Relaxed structures from a DFT study of interstitial Al in Si2CN4 (Aea2)

They can include metastable forms and reference structures, such as a clean host or a free molecule. Learned potentials proposed many of the starting structures, and made any amorphous part.

A periodic cell (AlC12N48Si24, net moment 1 μB), relaxed in DD-RSH-CAM:
85
Lattice="10.9346 0 0 5.4673 -6.963 -7.2743 5.4673 6.963 -7.2743" pbc="T T T"
C 10.966 -0.06 -14.376
C 16.366 -0.02 -14.354
N 13.839 -1.226 -11.958
C 13.68 -0.044 -11.957
C 19.162 -0.046 -11.955
N 18.974 1.13 -11.955
N 19.344 -1.224 -11.898
N 13.519 1.138 -11.917
C 16.175 -0.024 -9.848
Si 7.692 -4.212 -9.708
Si 13.167 -4.184 -9.691
Si 10.421 -2.868 -9.708
Si 15.917 -2.835 -9.683
Si 16.963 2.743 -9.719
Si 11.485 2.768 -9.704
Si 8.745 4.085 -9.701
Si 14.223 4.103 -9.702
N 10.745 -1.223 -9.494
C 10.953 -0.049 -9.508
N 11.161 1.125 -9.494
N 16.821 1.019 -9.448
N 16.443 -1.194 -9.326
N 8.926 -3.28 -8.958
N 11.657 -3.797 -8.945
N 17.126 -3.813 -8.94
N 14.393 -3.207 -8.95
N 7.517 3.144 -8.944
N 12.983 3.17 -8.945
N 10.252 3.707 -8.945
N 15.716 3.653 -8.947
Al 6.84 -0.224 -8.265
Si 6.021 -4.204 -7.273
Si 11.453 -4.16 -7.277
Si 8.718 -2.803 -7.308
Si 14.214 -2.85 -7.276
N 8.165 -1.169 -7.348
Si 7.693 2.701 -7.272
Si 13.154 2.789 -7.277
Si 10.414 4.102 -7.279
Si 15.903 4.079 -7.285
N 7.791 0.989 -7.225
C 13.687 -0.031 -7.074
N 13.488 1.144 -7.065
N 16.244 5.727 -7.114
N 10.699 5.765 -7.072
N 5.688 -5.846 -7.049
N 11.094 -5.804 -7.047
N 13.907 -1.203 -7.047
C 8.63 0.003 -6.839
N 7.52 -3.796 -6.523
N 12.971 -3.785 -6.527
N 15.718 -3.253 -6.523
N 10.237 -3.168 -6.533
N 6.191 3.145 -6.515
N 11.662 3.19 -6.513
N 8.932 3.646 -6.509
N 14.395 3.719 -6.522
Si 7.699 -4.182 -4.861
Si 13.15 -4.189 -4.867
Si 4.956 -2.872 -4.852
Si 10.422 -2.825 -4.854
Si 8.747 4.094 -4.855
Si 14.221 4.095 -4.854
Si 6.022 2.767 -4.849
Si 11.476 2.789 -4.849
N 5.299 -1.228 -4.649
N 10.814 -1.209 -4.572
C 5.486 -0.05 -4.646
C 10.948 -0.023 -4.636
N 5.668 1.128 -4.616
N 11.121 1.157 -4.616
N 6.19 -3.81 -4.097
N 11.635 -3.83 -4.113
N 3.449 -3.257 -4.098
N 8.918 -3.226 -4.098
N 7.527 3.147 -4.086
N 12.987 3.156 -4.097
N 4.792 3.716 -4.101
N 10.266 3.774 -4.084
N 2.948 -1.238 -2.21
N 8.455 -1.211 -2.19
C 2.741 -0.066 -2.239
C 8.254 -0.035 -2.208
N 2.535 1.108 -2.226
N 8.054 1.141 -2.178

A periodic cell (AlC12N48Si24, charge +2, atomic moments summing to 0.6 μB), relaxed in r2SCAN:
85
Lattice="10.9346 0 0 5.4673 -6.963 -7.2743 5.4673 6.963 -7.2743" pbc="T T T"
C 11.011 0.005 -14.268
C 16.348 0.057 -14.304
C 13.602 0.063 -11.871
N 13.579 1.259 -11.903
N 13.606 -1.15 -11.779
N 19.352 -1.21 -11.782
C 19.078 -0.032 -11.841
N 18.789 1.14 -11.842
N 15.747 -3.003 -11.371
Si 7.683 -4.21 -9.701
Si 13.188 -4.157 -9.693
Si 10.443 -2.864 -9.704
Si 15.908 -2.77 -9.662
Si 11.486 2.781 -9.689
Si 16.942 2.837 -9.699
Si 8.744 4.078 -9.685
Si 14.228 4.081 -9.651
C 10.969 -0.05 -9.475
N 11.101 1.149 -9.461
N 16.467 1.225 -9.536
N 10.834 -1.25 -9.428
C 16.344 0.032 -9.438
N 16.207 -1.159 -9.275
N 11.672 -3.859 -8.967
N 17.116 -3.781 -8.952
N 8.928 -3.24 -8.964
N 14.392 -3.238 -8.932
N 7.562 3.038 -8.916
N 13.007 3.128 -8.925
N 10.274 3.768 -8.943
N 15.756 3.821 -8.918
Si 6.026 -4.127 -7.268
Si 8.766 -2.812 -7.319
Si 14.205 -2.827 -7.253
Si 10.443 4.191 -7.289
Si 11.463 -4.112 -7.249
N 8.363 -1.102 -7.241
Si 7.709 2.834 -7.228
Si 13.157 2.803 -7.235
Si 15.899 4.167 -7.241
N 5.723 -5.765 -6.99
N 11 -5.707 -6.988
N 13.788 -1.211 -7.039
C 13.638 -0.015 -7.004
N 10.752 5.823 -7.016
C 8.268 0.035 -6.936
N 13.479 1.179 -6.909
N 5.368 5.774 -6.941
N 12.992 -3.816 -6.521
N 7.531 -3.683 -6.512
N 15.725 -3.182 -6.516
N 10.275 -3.062 -6.526
N 8.199 1.22 -6.496
N 6.176 3.14 -6.526
N 11.651 3.244 -6.512
N 8.918 3.841 -6.512
N 14.386 3.784 -6.51
Si 6.015 2.765 -4.867
Si 8.772 4.319 -4.862
Si 13.11 -4.163 -4.837
Si 7.699 -4.073 -4.841
Si 4.926 -2.864 -4.832
Si 10.403 -2.657 -4.829
Si 11.456 2.9 -4.841
Si 14.222 4.13 -4.832
N 10.37 -0.942 -4.654
C 11.073 0.108 -4.662
N 5.191 -1.198 -4.556
C 5.516 -0.047 -4.592
N 5.92 1.104 -4.569
Al 8.752 1.413 -4.605
N 10.643 1.372 -4.614
N 7.671 3.073 -4.185
N 6.184 -3.772 -4.082
N 11.644 -3.625 -4.073
N 3.44 -3.274 -4.077
N 8.902 -3.115 -4.065
N 12.999 3.124 -4.105
N 4.825 3.715 -4.099
N 8.242 1.117 -2.731
C 8.294 -0.062 -2.301
C 2.685 -0.081 -2.188
N 2.554 1.119 -2.17
N 2.805 -1.283 -2.147
N 8.359 -1.208 -2.024

A periodic cell (AlC12N48Si24, charge +2, atomic moments summing to 0.6 μB), relaxed in r2SCAN:
85
Lattice="10.9346 0 0 5.4673 -6.963 -7.2743 5.4673 6.963 -7.2743" pbc="T T T"
C 10.868 -0.063 -14.296
C 16.344 0.032 -14.266
N 13.733 -1.225 -11.96
N 19.302 -1.15 -11.886
C 13.61 -0.032 -11.863
C 19.171 0.05 -11.899
N 19.036 1.25 -11.852
N 13.473 1.159 -11.7
N 15.764 -3.037 -11.342
Si 7.709 -4.191 -9.713
Si 13.166 -4.167 -9.666
Si 10.423 -2.804 -9.66
Si 15.91 -2.834 -9.652
N 16.564 1.102 -9.666
Si 11.471 2.827 -9.678
Si 16.967 2.812 -9.744
Si 8.729 4.112 -9.674
Si 14.227 4.127 -9.693
N 11.053 1.211 -9.463
C 10.903 0.015 -9.429
C 16.468 -0.034 -9.361
N 10.744 -1.179 -9.335
N 14.377 -3.14 -8.951
N 7.541 3.062 -8.95
N 11.652 -3.784 -8.935
N 17.119 -3.84 -8.937
N 8.918 -3.245 -8.937
N 16.399 -1.219 -8.92
N 12.991 3.182 -8.94
N 15.732 3.683 -8.937
N 10.259 3.817 -8.946
Si 6.038 -4.319 -7.287
Si 11.488 -4.13 -7.257
Si 8.723 -2.9 -7.266
Si 14.216 -2.766 -7.292
Si 7.669 2.657 -7.254
Si 13.127 2.864 -7.257
Si 15.9 4.073 -7.267
Si 10.376 4.163 -7.262
C 8.341 -0.107 -7.086
N 7.639 0.943 -7.078
N 5.377 5.704 -7.054
Al 6.019 -1.413 -7.029
N 7.911 -1.371 -7.038
N 14.121 -1.105 -6.994
C 13.717 0.046 -7.017
N 13.392 1.197 -6.981
N 10.588 5.823 -6.992
N 5.405 -5.812 -6.929
N 11.151 -5.753 -6.932
N 15.872 -3.073 -6.61
N 7.546 -3.959 -6.522
N 13.026 -3.716 -6.524
N 10.266 -3.123 -6.53
N 6.168 3.115 -6.49
N 11.641 3.273 -6.503
N 8.91 3.625 -6.498
N 14.385 3.771 -6.507
N 5.507 -1.117 -5.156
Si 13.176 -4.099 -4.854
Si 10.417 -2.753 -4.851
Si 7.707 -4.193 -4.812
Si 4.986 -2.807 -4.843
Si 6.027 2.882 -4.801
Si 11.478 2.885 -4.836
Si 8.741 4.127 -4.849
Si 14.221 4.182 -4.839
C 5.559 0.062 -4.726
N 10.757 -1.12 -4.595
C 10.888 0.081 -4.613
N 11.008 1.283 -4.572
N 5.624 1.208 -4.449
N 6.192 -3.724 -4.082
N 11.661 -3.723 -4.115
N 8.916 -3.182 -4.102
N 3.471 -3.105 -4.117
N 7.555 3.142 -4.068
N 13.008 3.195 -4.093
N 4.807 3.835 -4.076
C 2.68 -0.058 -2.18
N 2.55 1.14 -2.166
N 2.8 -1.256 -2.138
N 8.456 -1.198 -2.14
C 8.277 -0.005 -2.144
N 8.101 1.189 -2.091

A periodic cell (AlC12N48Si24, charge -2, atomic moments summing to 0.5 μB), relaxed in r2SCAN:
85
Lattice="10.9346 0 0 5.4673 -6.963 -7.2743 5.4673 6.963 -7.2743" pbc="T T T"
C 10.817 0.056 -14.355
C 16.359 0.044 -14.258
N 13.848 -1.212 -11.944
N 19.382 -1.137 -11.878
C 13.639 -0.028 -11.881
C 19.219 0.062 -11.886
N 19.061 1.26 -11.844
N 13.425 1.153 -11.749
Si 13.102 -4.145 -9.691
Si 10.372 -2.795 -9.667
Si 15.87 -2.817 -9.694
Si 16.988 2.843 -9.695
Si 11.452 2.856 -9.703
Si 14.21 4.118 -9.71
Si 8.726 4.276 -9.663
Si 7.721 -4.153 -9.645
N 10.859 -1.172 -9.525
N 16.153 -1.166 -9.453
C 10.943 0.031 -9.496
C 16.375 0.02 -9.492
N 16.564 1.211 -9.496
N 11.051 1.231 -9.427
N 17.101 -3.747 -8.952
N 14.35 -3.208 -8.954
N 15.728 3.787 -8.957
N 11.596 -3.771 -8.92
N 8.85 -3.032 -8.898
N 7.571 3.145 -8.948
N 12.986 3.17 -8.947
N 10.275 3.853 -8.947
Si 6.02 -4.145 -7.289
Si 14.209 -2.83 -7.284
Si 13.143 2.839 -7.268
Si 10.398 4.164 -7.265
Si 15.871 4.189 -7.289
Si 11.414 -4.082 -7.233
Si 8.606 -2.628 -7.182
Si 7.666 2.692 -7.24
N 13.805 -1.189 -7.083
C 13.657 0.006 -7.081
N 16.077 5.837 -7.073
N 5.485 -5.716 -7.011
N 13.512 1.203 -7.003
N 10.765 5.805 -6.959
N 11.038 -5.718 -6.938
N 7.818 1.114 -6.814
N 7.946 -1.23 -6.653
N 15.727 -3.161 -6.556
N 7.546 -3.908 -6.538
N 12.97 -3.754 -6.513
N 10.222 -3.054 -6.516
N 11.643 3.214 -6.515
N 6.19 3.346 -6.531
N 8.919 3.706 -6.522
N 14.364 3.793 -6.519
C 7.402 -0.057 -6.337
C 6.259 -0.03 -5.336
Si 7.667 -4.181 -4.858
Si 5.027 -2.718 -4.903
Si 6.026 2.821 -4.907
Si 8.741 4.109 -4.87
Si 13.201 -4.059 -4.828
Si 10.398 -2.783 -4.833
N 5.467 -1.078 -4.797
N 5.685 1.158 -4.818
Si 11.493 2.845 -4.837
Si 14.219 4.161 -4.836
C 10.921 0.025 -4.571
N 11.139 1.208 -4.613
N 10.707 -1.158 -4.468
N 6.167 -3.759 -4.103
N 11.665 -3.728 -4.098
N 8.909 -3.245 -4.091
N 3.479 -3.037 -4.115
N 7.51 3.2 -4.081
N 12.993 3.22 -4.08
N 4.772 3.72 -4.066
N 10.254 3.788 -4.096
Al 4.342 0.177 -4.042
C 3.034 0.099 -2.536
N 8.336 -1.213 -2.211
C 8.153 -0.021 -2.218
N 7.955 1.169 -2.163
N 2.845 -1.107 -2.024
N 2.565 1.213 -2.028

A periodic cell (AlC12N48Si24, charge -2, atomic moments summing to 0.5 μB), relaxed in r2SCAN:
85
Lattice="10.9346 0 0 5.4673 -6.963 -7.2743 5.4673 6.963 -7.2743" pbc="T T T"
C 16.284 0.056 -14.355
C 10.892 0.044 -14.258
N 19.315 -1.212 -11.943
N 13.915 -1.138 -11.878
C 19.107 -0.028 -11.881
C 13.751 0.062 -11.886
N 13.593 1.26 -11.844
N 18.892 1.153 -11.749
Si 7.634 -4.145 -9.691
Si 10.403 -2.817 -9.694
Si 15.839 -2.795 -9.667
Si 11.52 2.843 -9.695
Si 16.919 2.856 -9.703
Si 8.743 4.118 -9.71
Si 14.194 4.276 -9.663
Si 13.189 -4.153 -9.645
N 10.686 -1.166 -9.453
N 16.327 -1.172 -9.525
C 10.908 0.02 -9.492
C 16.41 0.031 -9.496
N 11.097 1.211 -9.496
N 16.518 1.231 -9.427
N 11.634 -3.747 -8.952
N 8.883 -3.208 -8.954
N 10.261 3.787 -8.957
N 17.063 -3.771 -8.92
N 14.317 -3.032 -8.898
N 13.038 3.145 -8.949
N 7.519 3.17 -8.947
N 15.742 3.853 -8.947
Si 11.488 -4.145 -7.289
Si 8.742 -2.83 -7.285
Si 7.675 2.839 -7.268
Si 10.404 4.189 -7.289
Si 15.865 4.164 -7.265
Si 5.947 -4.082 -7.233
Si 14.074 -2.628 -7.182
Si 13.134 2.692 -7.24
N 8.338 -1.189 -7.083
C 8.189 0.006 -7.082
N 10.61 5.837 -7.073
N 10.952 -5.716 -7.011
N 8.045 1.203 -7.003
N 5.298 5.805 -6.959
N 5.571 -5.718 -6.938
N 13.285 1.114 -6.814
N 13.413 -1.23 -6.653
N 10.26 -3.161 -6.556
N 13.014 -3.908 -6.538
N 7.503 -3.754 -6.513
N 15.689 -3.054 -6.516
N 6.176 3.214 -6.515
N 11.658 3.346 -6.531
N 14.387 3.706 -6.522
N 8.897 3.793 -6.519
C 12.869 -0.057 -6.337
C 11.726 -0.03 -5.336
Si 13.134 -4.181 -4.858
Si 10.494 -2.718 -4.903
Si 11.493 2.821 -4.907
Si 14.208 4.109 -4.87
Si 7.734 -4.059 -4.828
Si 4.931 -2.783 -4.833
N 10.935 -1.078 -4.797
N 11.152 1.158 -4.818
Si 6.026 2.845 -4.837
Si 8.751 4.161 -4.836
C 5.453 0.025 -4.571
N 5.672 1.208 -4.613
N 5.239 -1.158 -4.468
N 11.634 -3.76 -4.103
N 6.198 -3.728 -4.098
N 3.442 -3.245 -4.091
N 8.946 -3.037 -4.115
N 7.526 3.22 -4.08
N 12.977 3.2 -4.081
N 10.239 3.72 -4.066
N 4.786 3.788 -4.096
Al 9.809 0.177 -4.042
C 8.502 0.099 -2.536
N 2.869 -1.213 -2.211
C 2.686 -0.021 -2.218
N 2.488 1.169 -2.163
N 8.312 -1.107 -2.024
N 8.033 1.213 -2.028

A periodic cell (AlC12N48Si24, charge -4, atomic moments summing to 0.5 μB), relaxed in r2SCAN:
85
Lattice="10.9346 0 0 5.4673 -6.963 -7.2743 5.4673 6.963 -7.2743" pbc="T T T"
C 16.337 0.021 -14.369
C 10.865 0.073 -14.262
N 19.28 -1.224 -11.902
N 13.951 -1.128 -11.906
C 19.107 -0.033 -11.87
C 13.748 0.064 -11.906
N 13.549 1.256 -11.858
N 18.928 1.157 -11.772
Si 13.218 -4.166 -9.672
Si 7.65 -4.132 -9.664
Si 10.407 -2.834 -9.675
Si 15.839 -2.799 -9.674
Si 11.532 2.848 -9.694
Si 16.929 2.853 -9.69
Si 8.723 4.094 -9.68
Si 14.211 4.297 -9.69
N 10.768 -1.184 -9.467
N 16.325 -1.175 -9.543
C 10.951 0.008 -9.496
C 16.396 0.03 -9.52
N 11.131 1.202 -9.514
N 16.456 1.234 -9.489
N 11.648 -3.789 -8.96
N 10.258 3.768 -8.955
N 17.064 -3.767 -8.917
N 8.889 -3.184 -8.931
N 14.318 -3.02 -8.896
N 7.519 3.135 -8.922
N 13.043 3.172 -8.943
N 15.744 3.853 -8.943
Si 11.513 -4.162 -7.289
Si 10.379 4.164 -7.283
Si 15.86 4.179 -7.264
Si 5.955 -4.054 -7.227
Si 8.738 -2.702 -7.238
Si 14.071 -2.599 -7.179
Si 7.668 2.691 -7.217
Si 13.127 2.71 -7.228
N 10.561 5.825 -7.116
N 11.12 -5.774 -6.997
N 8.362 -1.133 -6.998
N 5.269 5.834 -6.967
N 5.546 -5.689 -6.926
N 7.888 1.112 -6.931
N 13.272 1.147 -6.763
N 13.413 -1.206 -6.66
N 10.265 -3.245 -6.56
N 13.035 -3.893 -6.532
N 7.506 -3.752 -6.524
N 15.691 -3.031 -6.508
N 6.158 3.243 -6.512
N 11.658 3.372 -6.516
N 14.376 3.735 -6.513
N 8.881 3.781 -6.53
C 8.437 0.038 -6.378
C 12.838 -0.043 -6.304
C 11.696 -0.04 -5.33
Si 13.147 -4.17 -4.853
Si 10.51 -2.731 -4.928
N 11.064 1.139 -4.865
Si 11.471 2.773 -4.904
Si 14.191 4.096 -4.85
Si 8.754 4.157 -4.86
Si 7.735 -4.049 -4.849
Si 4.932 -2.759 -4.825
N 10.912 -1.104 -4.845
Si 6.024 2.867 -4.847
C 5.448 0.05 -4.552
Al 9.461 0.125 -4.592
N 5.653 1.235 -4.566
N 5.224 -1.134 -4.453
N 11.654 -3.76 -4.093
N 6.203 -3.707 -4.096
N 3.448 -3.238 -4.075
N 8.968 -3.079 -4.125
N 12.967 3.166 -4.07
N 7.506 3.277 -4.084
N 10.235 3.721 -4.072
N 4.773 3.789 -4.083
C 8.532 0.09 -2.761
N 2.855 -1.222 -2.195
C 2.684 -0.026 -2.196
N 8.171 1.225 -2.164
N 8.371 -1.074 -2.115
N 2.511 1.17 -2.13
